Relaxed structures: ScInP2

In ScInP2, every Sc atom was replaced by Al, Ti or Y. Each began in the structure of ScInP2, and the atoms and the lattice relaxed within its symmetry.

ScInP2 (P4/mmm), unstable to distortion according to a learned potential, relaxed in r2SCAN (our DFT code):
{"group": "P4/mmm", "cell": {"a": 3.807, "c": 5.53}, "sites": [["In", "1d", 0.5, 0.5, 0.5], ["P", "1b", 0, 0, 0.5], ["P", "1c", 0.5, 0.5, 0], ["Sc", "1a", 0, 0, 0]]}

ScInP2 (P4/mmm), unstable to distortion according to a learned potential, relaxed in PBEsol (VASP):
{"group": "P4/mmm", "cell": {"a": 3.769, "c": 5.505}, "sites": [["In", "1d", 0.5, 0.5, 0.5], ["P", "1b", 0, 0, 0.5], ["P", "1c", 0.5, 0.5, 0], ["Sc", "1a", 0, 0, 0]]}

ScInP2 (P4/mmm), unstable to distortion according to a learned potential, relaxed in rVV10 (our DFT code):
{"group": "P4/mmm", "cell": {"a": 3.843, "c": 5.607}, "sites": [["In", "1d", 0.5, 0.5, 0.5], ["P", "1b", 0, 0, 0.5], ["P", "1c", 0.5, 0.5, 0], ["Sc", "1a", 0, 0, 0]]}

ScInP2 (P4/mmm), unstable to distortion according to a learned potential, relaxed in LDA (CP2K):
{"group": "P4/mmm", "cell": {"a": 3.742, "c": 5.467}, "sites": [["In", "1d", 0.5, 0.5, 0.5], ["P", "1b", 0, 0, 0.5], ["P", "1c", 0.5, 0.5, 0], ["Sc", "1a", 0, 0, 0]]}

AlInP2 (P4/mmm), unstable to distortion according to a learned potential, relaxed in r2SCAN (our DFT code):
{"group": "P4/mmm", "cell": {"a": 3.749, "c": 5.291}, "sites": [["Al", "1a", 0, 0, 0], ["In", "1d", 0.5, 0.5, 0.5], ["P", "1b", 0, 0, 0.5], ["P", "1c", 0.5, 0.5, 0]]}

AlInP2 (P4/mmm), unstable to distortion according to a learned potential, relaxed in PBEsol (VASP):
{"group": "P4/mmm", "cell": {"a": 3.732, "c": 5.263}, "sites": [["Al", "1a", 0, 0, 0], ["In", "1d", 0.5, 0.5, 0.5], ["P", "1b", 0, 0, 0.5], ["P", "1c", 0.5, 0.5, 0]]}

AlInP2 (P4/mmm), unstable to distortion according to a learned potential, relaxed in rVV10 (our DFT code):
{"group": "P4/mmm", "cell": {"a": 3.811, "c": 5.371}, "sites": [["Al", "1a", 0, 0, 0], ["In", "1d", 0.5, 0.5, 0.5], ["P", "1b", 0, 0, 0.5], ["P", "1c", 0.5, 0.5, 0]]}

AlInP2 (P4/mmm), unstable to distortion according to a learned potential, relaxed in LDA (CP2K):
{"group": "P4/mmm", "cell": {"a": 3.715, "c": 5.23}, "sites": [["Al", "1a", 0, 0, 0], ["In", "1d", 0.5, 0.5, 0.5], ["P", "1b", 0, 0, 0.5], ["P", "1c", 0.5, 0.5, 0]]}

TiInP2 (P4/mmm), unstable to distortion according to a learned potential, relaxed in PBEsol (VASP):
{"group": "P4/mmm", "cell": {"a": 3.64, "c": 5.434}, "sites": [["In", "1d", 0.5, 0.5, 0.5], ["P", "1b", 0, 0, 0.5], ["P", "1c", 0.5, 0.5, 0], ["Ti", "1a", 0, 0, 0]]}

TiInP2 (P4/mmm), unstable to distortion according to a learned potential, relaxed in rVV10 (our DFT code):
{"group": "P4/mmm", "cell": {"a": 3.711, "c": 5.565}, "sites": [["In", "1d", 0.5, 0.5, 0.5], ["P", "1b", 0, 0, 0.5], ["P", "1c", 0.5, 0.5, 0], ["Ti", "1a", 0, 0, 0]]}

TiInP2 (P4/mmm), unstable to distortion according to a learned potential, relaxed in LDA (CP2K):
{"group": "P4/mmm", "cell": {"a": 3.615, "c": 5.401}, "sites": [["In", "1d", 0.5, 0.5, 0.5], ["P", "1b", 0, 0, 0.5], ["P", "1c", 0.5, 0.5, 0], ["Ti", "1a", 0, 0, 0]]}

YInP2 (P4/mmm), relaxed in PBEsol (VASP):
{"group": "P4/mmm", "cell": {"a": 3.908, "c": 5.671}, "sites": [["In", "1d", 0.5, 0.5, 0.5], ["P", "1b", 0, 0, 0.5], ["P", "1c", 0.5, 0.5, 0], ["Y", "1a", 0, 0, 0]]}

YInP2 (P4/mmm), relaxed in rVV10 (our DFT code):
{"group": "P4/mmm", "cell": {"a": 3.991, "c": 5.777}, "sites": [["In", "1d", 0.5, 0.5, 0.5], ["P", "1b", 0, 0, 0.5], ["P", "1c", 0.5, 0.5, 0], ["Y", "1a", 0, 0, 0]]}

YInP2 (P4/mmm), relaxed in LDA (CP2K):
{"group": "P4/mmm", "cell": {"a": 3.879, "c": 5.628}, "sites": [["In", "1d", 0.5, 0.5, 0.5], ["P", "1b", 0, 0, 0.5], ["P", "1c", 0.5, 0.5, 0], ["Y", "1a", 0, 0, 0]]}

TiInP2 (P4/mmm), held on the lattice of ScInP2, spin-polarized, relaxed in r2SCAN (our DFT code):
{"group": "P4/mmm", "cell": {"a": 3.807, "c": 5.53}, "sites": [["In", "1d", 0.5, 0.5, 0.5], ["P", "1b", 0, 0, 0.5], ["P", "1c", 0.5, 0.5, 0], ["Ti", "1a", 0, 0, 0]]}

TiInP2 (P4/mmm), held on the lattice of ScInP2, spin-polarized, relaxed in PBEsol (VASP):
{"group": "P4/mmm", "cell": {"a": 3.769, "c": 5.505}, "sites": [["In", "1d", 0.5, 0.5, 0.5], ["P", "1b", 0, 0, 0.5], ["P", "1c", 0.5, 0.5, 0], ["Ti", "1a", 0, 0, 0]]}

TiInP2 (P4/mmm), held on the lattice of ScInP2, spin-polarized, relaxed in rVV10 (our DFT code):
{"group": "P4/mmm", "cell": {"a": 3.842, "c": 5.606}, "sites": [["In", "1d", 0.5, 0.5, 0.5], ["P", "1b", 0, 0, 0.5], ["P", "1c", 0.5, 0.5, 0], ["Ti", "1a", 0, 0, 0]]}

TiInP2 (P4/mmm), held on the lattice of ScInP2, spin-polarized, relaxed in LDA (CP2K):
{"group": "P4/mmm", "cell": {"a": 3.742, "c": 5.467}, "sites": [["In", "1d", 0.5, 0.5, 0.5], ["P", "1b", 0, 0, 0.5], ["P", "1c", 0.5, 0.5, 0], ["Ti", "1a", 0, 0, 0]]}
